Relaxed structures: SiGe3O8

Biaxial strain was applied to SiGe3O8 in the (001) plane. Positive strain is tensile. The atoms and the rest of the lattice relaxed, so that the only stress is the imposed one.

SiGe3O8 (P-4), relaxed in r2SCAN50 (our DFT code):
{"group": "P-4", "cell": {"a": 5.023, "c": 7.51}, "sites": [["Ge", "1a", 0, 0, 0], ["Ge", "2g", 0, 0.5, 0.2574], ["O", "4h", 0.1281, 0.2492, 0.1292], ["O", "4h", 0.2595, 0.6159, 0.383], ["Si", "1d", 0.5, 0.5, 0.5]]}

SiGe3O8 (P-4), relaxed in LDA (SIESTA):
{"group": "P-4", "cell": {"a": 4.798, "c": 7.456}, "sites": [["Ge", "1a", 0, 0, 0], ["Ge", "2g", 0, 0.5, 0.2575], ["O", "4h", 0.1793, 0.2488, 0.1296], ["O", "4h", 0.2624, 0.6632, 0.3837], ["Si", "1d", 0.5, 0.5, 0.5]]}

SiGe3O8 (P-4), -2.4% biaxial strain in the (001) plane, relaxed in HSE06 (our DFT code):
{"group": "P-4", "cell": {"a": 4.938, "c": 7.685}, "sites": [["Ge", "1a", 0, 0, 0], ["Ge", "2g", 0, 0.5, 0.2571], ["O", "4h", 0.1456, 0.2491, 0.1292], ["O", "4h", 0.2598, 0.6313, 0.3835], ["Si", "1d", 0.5, 0.5, 0.5]]}

SiGe3O8 (P-4), -2.4% biaxial strain in the (001) plane, relaxed in PBEsol (our DFT code):
{"group": "P-4", "cell": {"a": 4.89, "c": 7.656}, "sites": [["Ge", "1a", 0, 0, 0], ["Ge", "2g", 0, 0.5, 0.2568], ["O", "4h", 0.1596, 0.2491, 0.129], ["O", "4h", 0.2602, 0.6438, 0.3835], ["Si", "1d", 0.5, 0.5, 0.5]]}

SiGe3O8 (P-4), -2.4% biaxial strain in the (001) plane, relaxed in r2SCAN (our DFT code):
{"group": "P-4", "cell": {"a": 4.868, "c": 7.663}, "sites": [["Ge", "1a", 0, 0, 0], ["Ge", "2g", 0, 0.5, 0.257], ["O", "4h", 0.1567, 0.249, 0.1291], ["O", "4h", 0.2602, 0.6417, 0.3835], ["Si", "1d", 0.5, 0.5, 0.5]]}

SiGe3O8 (P-4), -2.4% biaxial strain in the (001) plane, relaxed in r2SCAN50 (our DFT code):
{"group": "P-4", "cell": {"a": 4.902, "c": 7.624}, "sites": [["Ge", "1a", 0, 0, 0], ["Ge", "2g", 0, 0.5, 0.2572], ["O", "4h", 0.139, 0.2492, 0.1291], ["O", "4h", 0.2594, 0.6266, 0.3832], ["Si", "1d", 0.5, 0.5, 0.5]]}

SiGe3O8 (P-4), -1.2% biaxial strain in the (001) plane, relaxed in HSE06 (our DFT code):
{"group": "P-4", "cell": {"a": 4.999, "c": 7.62}, "sites": [["Ge", "1a", 0, 0, 0], ["Ge", "2g", 0, 0.5, 0.2572], ["O", "4h", 0.1406, 0.2491, 0.1292], ["O", "4h", 0.2599, 0.6263, 0.3833], ["Si", "1d", 0.5, 0.5, 0.5]]}

SiGe3O8 (P-4), -1.2% biaxial strain in the (001) plane, relaxed in PBEsol (our DFT code):
{"group": "P-4", "cell": {"a": 4.95, "c": 7.585}, "sites": [["Ge", "1a", 0, 0, 0], ["Ge", "2g", 0, 0.5, 0.2568], ["O", "4h", 0.155, 0.249, 0.1291], ["O", "4h", 0.2603, 0.6392, 0.3833], ["Si", "1d", 0.5, 0.5, 0.5]]}

SiGe3O8 (P-4), -1.2% biaxial strain in the (001) plane, relaxed in r2SCAN (our DFT code):
{"group": "P-4", "cell": {"a": 4.928, "c": 7.594}, "sites": [["Ge", "1a", 0, 0, 0], ["Ge", "2g", 0, 0.5, 0.257], ["O", "4h", 0.152, 0.249, 0.1292], ["O", "4h", 0.2603, 0.6371, 0.3833], ["Si", "1d", 0.5, 0.5, 0.5]]}

SiGe3O8 (P-4), -1.2% biaxial strain in the (001) plane, relaxed in r2SCAN50 (our DFT code):
{"group": "P-4", "cell": {"a": 4.962, "c": 7.566}, "sites": [["Ge", "1a", 0, 0, 0], ["Ge", "2g", 0, 0.5, 0.2573], ["O", "4h", 0.1337, 0.2492, 0.1292], ["O", "4h", 0.2594, 0.6213, 0.3831], ["Si", "1d", 0.5, 0.5, 0.5]]}

SiGe3O8 (P-4), +1.2% biaxial strain in the (001) plane, relaxed in HSE06 (our DFT code):
{"group": "P-4", "cell": {"a": 5.12, "c": 7.492}, "sites": [["Ge", "1a", 0, 0, 0], ["Ge", "2g", 0, 0.5, 0.2573], ["O", "4h", 0.1307, 0.249, 0.1294], ["O", "4h", 0.26, 0.6164, 0.383], ["Si", "1d", 0.5, 0.5, 0.5]]}

SiGe3O8 (P-4), +1.2% biaxial strain in the (001) plane, relaxed in PBEsol (our DFT code):
{"group": "P-4", "cell": {"a": 5.07, "c": 7.444}, "sites": [["Ge", "1a", 0, 0, 0], ["Ge", "2g", 0, 0.5, 0.2569], ["O", "4h", 0.1459, 0.249, 0.1292], ["O", "4h", 0.2605, 0.6301, 0.3829], ["Si", "1d", 0.5, 0.5, 0.5]]}

SiGe3O8 (P-4), +1.2% biaxial strain in the (001) plane, relaxed in r2SCAN (our DFT code):
{"group": "P-4", "cell": {"a": 5.048, "c": 7.459}, "sites": [["Ge", "1a", 0, 0, 0], ["Ge", "2g", 0, 0.5, 0.2571], ["O", "4h", 0.1426, 0.249, 0.1293], ["O", "4h", 0.2605, 0.6278, 0.3829], ["Si", "1d", 0.5, 0.5, 0.5]]}

SiGe3O8 (P-4), +1.2% biaxial strain in the (001) plane, relaxed in r2SCAN50 (our DFT code):
{"group": "P-4", "cell": {"a": 5.083, "c": 7.455}, "sites": [["Ge", "1a", 0, 0, 0], ["Ge", "2g", 0, 0.5, 0.2574], ["O", "4h", 0.1228, 0.2491, 0.1294], ["O", "4h", 0.2594, 0.6105, 0.3828], ["Si", "1d", 0.5, 0.5, 0.5]]}

SiGe3O8 (P-4), +2.4% biaxial strain in the (001) plane, relaxed in HSE06 (our DFT code):
{"group": "P-4", "cell": {"a": 5.181, "c": 7.429}, "sites": [["Ge", "1a", 0, 0, 0], ["Ge", "2g", 0, 0.5, 0.2574], ["O", "4h", 0.1256, 0.249, 0.1295], ["O", "4h", 0.2601, 0.6114, 0.3828], ["Si", "1d", 0.5, 0.5, 0.5]]}

SiGe3O8 (P-4), +2.4% biaxial strain in the (001) plane, relaxed in PBEsol (our DFT code):
{"group": "P-4", "cell": {"a": 5.13, "c": 7.376}, "sites": [["Ge", "1a", 0, 0, 0], ["Ge", "2g", 0, 0.5, 0.2569], ["O", "4h", 0.1413, 0.2489, 0.1293], ["O", "4h", 0.2606, 0.6254, 0.3827], ["Si", "1d", 0.5, 0.5, 0.5]]}

SiGe3O8 (P-4), +2.4% biaxial strain in the (001) plane, relaxed in r2SCAN (our DFT code):
{"group": "P-4", "cell": {"a": 5.108, "c": 7.393}, "sites": [["Ge", "1a", 0, 0, 0], ["Ge", "2g", 0, 0.5, 0.2572], ["O", "4h", 0.1379, 0.2489, 0.1294], ["O", "4h", 0.2605, 0.623, 0.3827], ["Si", "1d", 0.5, 0.5, 0.5]]}

SiGe3O8 (P-4), +2.4% biaxial strain in the (001) plane, relaxed in r2SCAN50 (our DFT code):
{"group": "P-4", "cell": {"a": 5.143, "c": 7.401}, "sites": [["Ge", "1a", 0, 0, 0], ["Ge", "2g", 0, 0.5, 0.2575], ["O", "4h", 0.1171, 0.2491, 0.1295], ["O", "4h", 0.2595, 0.6049, 0.3826], ["Si", "1d", 0.5, 0.5, 0.5]]}

SiGe3O8 (P-4), +2.4% biaxial strain in the (001) plane, relaxed in LDA (SIESTA):
{"group": "P-4", "cell": {"a": 4.914, "c": 7.263}, "sites": [["Ge", "1a", 0, 0, 0], ["Ge", "2g", 0, 0.5, 0.2575], ["O", "4h", 0.1721, 0.2487, 0.1298], ["O", "4h", 0.2626, 0.6562, 0.3832], ["Si", "1d", 0.5, 0.5, 0.5]]}

SiGe3O8 (P-4), +2.4% biaxial strain in the (001) plane, other dimensions held, relaxed in HSE06 (our DFT code):
{"group": "P-4", "cell": {"a": 5.181, "c": 7.559}, "sites": [["Ge", "1a", 0, 0, 0], ["Ge", "2g", 0, 0.5, 0.2574], ["O", "4h", 0.1214, 0.2491, 0.1294], ["O", "4h", 0.2597, 0.6066, 0.383], ["Si", "1d", 0.5, 0.5, 0.5]]}

SiGe3O8 (P-4), +2.4% biaxial strain in the (001) plane, other dimensions held, relaxed in PBEsol (our DFT code):
{"group": "P-4", "cell": {"a": 5.13, "c": 7.514}, "sites": [["Ge", "1a", 0, 0, 0], ["Ge", "2g", 0, 0.5, 0.2569], ["O", "4h", 0.1372, 0.249, 0.1292], ["O", "4h", 0.2601, 0.6208, 0.383], ["Si", "1d", 0.5, 0.5, 0.5]]}

SiGe3O8 (P-4), +2.4% biaxial strain in the (001) plane, other dimensions held, relaxed in r2SCAN (our DFT code):
{"group": "P-4", "cell": {"a": 5.108, "c": 7.526}, "sites": [["Ge", "1a", 0, 0, 0], ["Ge", "2g", 0, 0.5, 0.2571], ["O", "4h", 0.1337, 0.249, 0.1293], ["O", "4h", 0.2601, 0.6185, 0.383], ["Si", "1d", 0.5, 0.5, 0.5]]}

SiGe3O8 (P-4), +2.4% biaxial strain in the (001) plane, other dimensions held, relaxed in r2SCAN50 (our DFT code):
{"group": "P-4", "cell": {"a": 5.143, "c": 7.509}, "sites": [["Ge", "1a", 0, 0, 0], ["Ge", "2g", 0, 0.5, 0.2575], ["O", "4h", 0.1131, 0.2492, 0.1294], ["O", "4h", 0.2592, 0.6007, 0.3829], ["Si", "1d", 0.5, 0.5, 0.5]]}
